Relaxed structures: Sc6Cu2O

One point defect at a time was put into Sc6Cu2O: O vacancy; Sc vacancy (site 2 of 3); H interstitial. The perfect cell has 36 atoms. Its lattice was held, and the atoms relaxed.

Sc6Cu2O (P21/c), relaxed in r2SCAN:
{"group": "P2_1/c", "cell": {"a": 6.02, "b": 6.214, "c": 10.578, "beta": 124.18}, "sites": [["Cu", "4e", 0.2749, 0.5421, 0.2517], ["O", "2a", 0, 0, 0], ["Sc", "4e", 0.1382, 0.5174, 0.7461], ["Sc", "4e", 0.2703, 0.2198, 0.5553], ["Sc", "4e", 0.3363, 0.7176, 0.5548]]}

Sc6Cu2O (P21/c), relaxed in PBEsol:
{"group": "P2_1/c", "cell": {"a": 5.963, "b": 6.175, "c": 10.472, "beta": 124.27}, "sites": [["Cu", "4e", 0.2752, 0.5464, 0.2513], ["O", "2a", 0, 0, 0], ["Sc", "4e", 0.1409, 0.5187, 0.7469], ["Sc", "4e", 0.2656, 0.2175, 0.5538], ["Sc", "4e", 0.3382, 0.7145, 0.5536]]}

Sc6Cu2O (P21/c), relaxed in r2SCAN+D3(BJ):
{"group": "P2_1/c", "cell": {"a": 5.991, "b": 6.168, "c": 10.508, "beta": 124.25}, "sites": [["Cu", "4e", 0.2736, 0.5399, 0.2518], ["O", "2a", 0, 0, 0], ["Sc", "4e", 0.1397, 0.5165, 0.7466], ["Sc", "4e", 0.2711, 0.2204, 0.5547], ["Sc", "4e", 0.3353, 0.7191, 0.5543]]}

A neutral O vacancy in Sc6Cu2O (P21/c), 36-atom cell, relaxed in r2SCAN:
{"group": "P-1", "cell": {"a": 8.652, "b": 8.652, "c": 8.751, "alpha": 90.35, "beta": 90.35, "gamma": 91.82}, "sites": [["Cu", "2i", 0.2166, 0.261, 0.7521], ["Cu", "2i", 0.2401, 0.7838, 0.7481], ["Cu", "2i", 0.2596, 0.7162, 0.2525], ["Cu", "2i", 0.2841, 0.2395, 0.2497], ["O", "1a", 0, 0, 0], ["O", "1e", 0.5, 0.5, 0], ["O", "1g", 0, 0.5, 0.5], ["Sc", "2i", 0.0309, 0.7492, 0.4449], ["Sc", "2i", 0.0346, 0.7525, 0.0557], ["Sc", "2i", 0.0451, 0.0631, 0.2455], ["Sc", "2i", 0.0631, 0.5454, 0.7467], ["Sc", "2i", 0.2468, 0.4679, 0.4447], ["Sc", "2i", 0.2491, 0.0339, 0.9449], ["Sc", "2i", 0.2503, 0.4656, 0.0556], ["Sc", "2i", 0.2507, 0.0322, 0.5557], ["Sc", "2i", 0.4365, 0.9543, 0.2494], ["Sc", "2i", 0.4543, 0.438, 0.7543], ["Sc", "2i", 0.4648, 0.7469, 0.9452], ["Sc", "2i", 0.4675, 0.747, 0.5546]]}

A neutral O vacancy in Sc6Cu2O (P21/c), 36-atom cell, relaxed in PBEsol:
{"group": "P-1", "cell": {"a": 8.584, "b": 8.584, "c": 8.654, "alpha": 90.3, "beta": 90.3, "gamma": 92.0}, "sites": [["Cu", "2i", 0.214, 0.2628, 0.7516], ["Cu", "2i", 0.2383, 0.7866, 0.7482], ["Cu", "2i", 0.2614, 0.7135, 0.2523], ["Cu", "2i", 0.287, 0.2379, 0.2506], ["O", "1a", 0, 0, 0], ["O", "1e", 0.5, 0.5, 0], ["O", "1g", 0, 0.5, 0.5], ["Sc", "2i", 0.0334, 0.7494, 0.4465], ["Sc", "2i", 0.0375, 0.7531, 0.0542], ["Sc", "2i", 0.0443, 0.0623, 0.2463], ["Sc", "2i", 0.0623, 0.5441, 0.7475], ["Sc", "2i", 0.2466, 0.4655, 0.4464], ["Sc", "2i", 0.2493, 0.037, 0.946], ["Sc", "2i", 0.2504, 0.4625, 0.0545], ["Sc", "2i", 0.2516, 0.035, 0.5543], ["Sc", "2i", 0.4372, 0.9554, 0.2493], ["Sc", "2i", 0.4552, 0.4392, 0.7535], ["Sc", "2i", 0.4619, 0.7467, 0.9467], ["Sc", "2i", 0.4645, 0.7475, 0.5528]]}

A neutral O vacancy in Sc6Cu2O (P21/c), 36-atom cell, relaxed in r2SCAN+D3(BJ):
{"group": "P-1", "cell": {"a": 8.598, "b": 8.598, "c": 8.686, "alpha": 90.35, "beta": 90.35, "gamma": 91.67}, "sites": [["Cu", "2i", 0.2186, 0.2604, 0.7521], ["Cu", "2i", 0.2406, 0.782, 0.748], ["Cu", "2i", 0.2591, 0.7182, 0.2526], ["Cu", "2i", 0.2821, 0.2398, 0.2498], ["O", "1a", 0, 0, 0], ["O", "1e", 0.5, 0.5, 0], ["O", "1g", 0, 0.5, 0.5], ["Sc", "2i", 0.0294, 0.7499, 0.4455], ["Sc", "2i", 0.0335, 0.7521, 0.0551], ["Sc", "2i", 0.0449, 0.062, 0.2461], ["Sc", "2i", 0.0621, 0.5454, 0.747], ["Sc", "2i", 0.2473, 0.4693, 0.4453], ["Sc", "2i", 0.2498, 0.0329, 0.9456], ["Sc", "2i", 0.2498, 0.4666, 0.0551], ["Sc", "2i", 0.2509, 0.0309, 0.5548], ["Sc", "2i", 0.4379, 0.9542, 0.2496], ["Sc", "2i", 0.4542, 0.4391, 0.7537], ["Sc", "2i", 0.4659, 0.7474, 0.9458], ["Sc", "2i", 0.4689, 0.7473, 0.5539]]}

A neutral Sc vacancy (site 2 of 3) in Sc6Cu2O (P21/c), 36-atom cell, relaxed in r2SCAN:
35
Lattice="-6.0204 6.2144 -0.004 -6.0204 -6.2144 -0.004 0.072 0 8.7511" pbc="T T T"
O -5.999 6.187 -0.002
Sc -10.324 -1.368 0.439
Sc -4.339 -1.342 0.397
Sc -4.717 -4.49 0.472
Sc -4.717 1.746 0.505
Cu -5.841 -2.836 2.122
Cu -3.131 0.146 2.106
Sc -6.659 -0.129 2.164
Sc -0.598 -0.109 2.175
Cu -9.172 0.274 2.17
Sc -8.389 3.06 2.212
Cu -5.86 3.331 2.227
Sc -8.325 -3.227 2.286
Sc -4.728 -4.466 3.919
Sc -10.331 -1.38 3.92
Sc -4.357 -1.438 3.878
Sc -4.505 1.668 3.901
O -2.978 -3.092 4.359
O -9.043 -3.033 4.352
Sc -7.642 1.411 4.799
Sc -7.298 -1.892 4.903
Sc -7.409 4.673 4.856
Sc -3.559 -3.012 6.503
Cu -6.069 2.911 6.49
Sc -3.506 3.022 6.499
Cu -8.843 -0.236 6.552
Cu -2.863 -0.165 6.583
Sc -5.38 0.111 6.579
Sc -11.399 0.167 6.559
Cu -6.035 -3.332 6.68
Sc -7.285 -1.715 8.286
Sc -7.648 1.373 8.281
Sc -7.209 4.472 8.254
Sc -1.615 1.338 8.365
O -5.966 0.03 8.743

A neutral Sc vacancy (site 2 of 3) in Sc6Cu2O (P21/c), 36-atom cell, relaxed in PBEsol:
35
Lattice="-5.9631 6.1747 -0.0002 -5.9631 -6.1747 -0.0002 0.0659 0 8.6539" pbc="T T T"
O -5.939 6.145 -0.001
Sc -10.208 -1.346 0.429
Sc -4.278 -1.313 0.372
Sc -4.694 -4.446 0.453
Sc -4.69 1.747 0.495
Cu -5.778 -2.782 2.105
Sc -6.585 -0.141 2.149
Cu -3.108 0.169 2.088
Sc -0.583 -0.119 2.153
Cu -9.09 0.303 2.155
Sc -8.327 3.041 2.185
Cu -5.804 3.344 2.204
Sc -8.254 -3.23 2.265
Sc -4.717 -4.408 3.891
Sc -4.291 -1.402 3.862
Sc -10.204 -1.347 3.896
Sc -4.498 1.685 3.871
O -2.954 -3.076 4.312
O -8.952 -3.021 4.31
Sc -7.602 1.381 4.737
Sc -7.212 -1.885 4.845
Sc -7.316 4.608 4.793
Sc -3.515 -2.986 6.439
Cu -6.016 2.864 6.422
Sc -3.462 2.999 6.433
Cu -8.764 -0.267 6.482
Cu -2.837 -0.18 6.482
Sc -5.347 0.123 6.507
Sc -11.31 0.167 6.488
Cu -5.983 -3.333 6.62
Sc -7.203 -1.723 8.214
Sc -7.6 1.345 8.204
Sc -7.129 4.425 8.177
Sc -1.624 1.3 8.281
O -5.918 0.029 8.653

A neutral Sc vacancy (site 2 of 3) in Sc6Cu2O (P21/c), 36-atom cell, relaxed in r2SCAN+D3(BJ):
35
Lattice="-5.9905 6.1678 -0.0037 -5.9905 -6.1678 -0.0037 0.0712 0 8.6859" pbc="T T T"
O -5.968 6.141 0
Sc -10.276 -1.371 0.429
Sc -4.322 -1.343 0.382
Sc -4.681 -4.463 0.466
Sc -4.683 1.727 0.499
Cu -5.818 -2.826 2.105
Cu -3.106 0.126 2.087
Sc -6.62 -0.122 2.152
Sc -0.589 -0.1 2.167
Cu -9.12 0.256 2.158
Sc -8.352 3.046 2.192
Cu -5.838 3.291 2.216
Sc -8.287 -3.202 2.268
Sc -4.708 -4.44 3.898
Sc -10.29 -1.379 3.902
Sc -4.343 -1.43 3.855
Sc -4.473 1.639 3.876
O -2.963 -3.067 4.327
O -8.991 -3.02 4.323
Sc -7.594 1.408 4.756
Sc -7.382 4.661 4.816
Sc -7.264 -1.869 4.864
Cu -6.031 2.911 6.439
Sc -3.535 -3 6.458
Cu -8.808 -0.219 6.499
Cu -2.859 -0.139 6.53
Sc -5.361 0.107 6.524
Sc -11.351 0.164 6.506
Sc -3.479 2.982 6.453
Cu -5.999 -3.292 6.629
Sc -7.261 -1.696 8.228
Sc -7.606 1.374 8.223
Sc -7.184 4.444 8.197
Sc -1.601 1.339 8.306
O -5.937 0.03 8.678

A neutral H interstitial in Sc6Cu2O (P21/c), 36-atom cell, relaxed in r2SCAN:
37
Lattice="-6.0204 6.2144 -0.004 -6.0204 -6.2144 -0.004 0.072 0 8.7511" pbc="T T T"
H -3.01 -3.107 -0.002
O -6.02 0 -0.004
O 0 0 0
Sc -4.765 -4.469 0.48
Sc -10.317 -1.331 0.471
Sc -4.315 -1.309 0.483
Sc -4.753 1.772 0.477
Sc -8.355 -3.222 2.215
Cu -5.856 -2.81 2.184
Sc -6.665 -0.1 2.152
Sc -0.646 -0.116 2.16
Cu -9.163 0.307 2.158
Cu -3.144 0.299 2.171
Sc -8.346 3.001 2.24
Cu -5.853 3.402 2.201
Sc -4.694 -4.443 3.881
Sc -10.267 -1.345 3.878
Sc -4.252 -1.345 3.883
Sc -4.692 1.777 3.895
O -2.974 -3.107 4.374
O -2.974 3.107 4.374
Sc -7.277 -1.777 4.849
Sc -7.717 1.345 4.86
Sc -1.702 1.345 4.865
Sc -7.274 4.443 4.862
Cu -6.116 -3.402 6.542
Sc -3.622 -3.001 6.504
Sc -3.614 3.222 6.528
Cu -8.825 -0.299 6.573
Cu -2.806 -0.307 6.586
Sc -11.323 0.116 6.583
Sc -5.304 0.1 6.591
Cu -6.113 2.81 6.559
Sc -7.216 -1.772 8.266
Sc -7.654 1.309 8.26
Sc -1.652 1.331 8.272
Sc -7.204 4.469 8.263

A neutral H interstitial in Sc6Cu2O (P21/c), 36-atom cell, relaxed in PBEsol:
37
Lattice="-5.9631 6.1747 -0.0002 -5.9631 -6.1747 -0.0002 0.0659 0 8.6539" pbc="T T T"
H -2.982 -3.087 0
O -5.963 0 0
O 0 0 0
Sc -4.732 -4.431 0.463
Sc -10.207 -1.31 0.464
Sc -4.259 -1.292 0.468
Sc -4.72 1.767 0.462
Sc -6.589 -0.107 2.137
Sc -0.629 -0.115 2.143
Cu -9.081 0.323 2.143
Cu -3.12 0.319 2.149
Sc -8.29 -3.209 2.19
Cu -5.798 -2.773 2.165
Sc -8.28 2.974 2.215
Cu -5.794 3.4 2.177
Sc -4.668 -4.4 3.855
Sc -10.157 -1.328 3.853
Sc -4.198 -1.328 3.853
Sc -4.666 1.778 3.867
O -2.949 -3.087 4.327
O -2.949 3.087 4.327
Sc -7.195 -1.778 4.786
Sc -7.663 1.328 4.8
Sc -1.703 1.328 4.8
Sc -7.193 4.4 4.798
Sc -3.58 -2.974 6.439
Cu -6.067 -3.4 6.476
Cu -8.741 -0.319 6.504
Cu -2.78 -0.323 6.51
Sc -11.232 0.115 6.511
Sc -5.272 0.107 6.517
Cu -6.062 2.773 6.489
Sc -3.57 3.209 6.463
Sc -7.14 -1.767 8.191
Sc -7.601 1.292 8.186
Sc -1.653 1.31 8.189
Sc -7.128 4.431 8.191

A neutral H interstitial in Sc6Cu2O (P21/c), 36-atom cell, relaxed in r2SCAN+D3(BJ):
37
Lattice="-5.9905 6.1678 -0.0037 -5.9905 -6.1678 -0.0037 0.0712 0 8.6859" pbc="T T T"
H -2.995 -3.084 -0.002
O -5.991 0 -0.004
O 0 0 0
Sc -4.732 -4.439 0.47
Sc -10.268 -1.331 0.465
Sc -4.296 -1.311 0.473
Sc -4.72 1.755 0.469
Sc -6.626 -0.097 2.139
Sc -0.636 -0.107 2.148
Cu -9.109 0.292 2.14
Sc -8.319 -3.193 2.196
Cu -5.834 -2.802 2.17
Cu -3.12 0.284 2.152
Sc -8.311 2.984 2.223
Cu -5.832 3.363 2.185
Sc -4.67 -4.418 3.859
Sc -10.223 -1.338 3.854
Sc -4.239 -1.338 3.859
Sc -4.668 1.755 3.869
O -2.96 -3.084 4.341
O -2.96 3.084 4.341
Sc -7.242 -1.755 4.809
Sc -7.671 1.338 4.819
Sc -1.687 1.338 4.824
Sc -7.239 4.418 4.82
Cu -6.078 -3.363 6.494
Sc -3.599 -2.984 6.456
Cu -8.789 -0.284 6.527
Cu -2.8 -0.292 6.538
Sc -11.274 0.107 6.531
Sc -5.284 0.097 6.539
Cu -6.075 2.802 6.509
Sc -3.591 3.193 6.483
Sc -7.189 -1.755 8.21
Sc -7.614 1.311 8.205
Sc -1.642 1.331 8.214
Sc -7.178 4.439 8.209
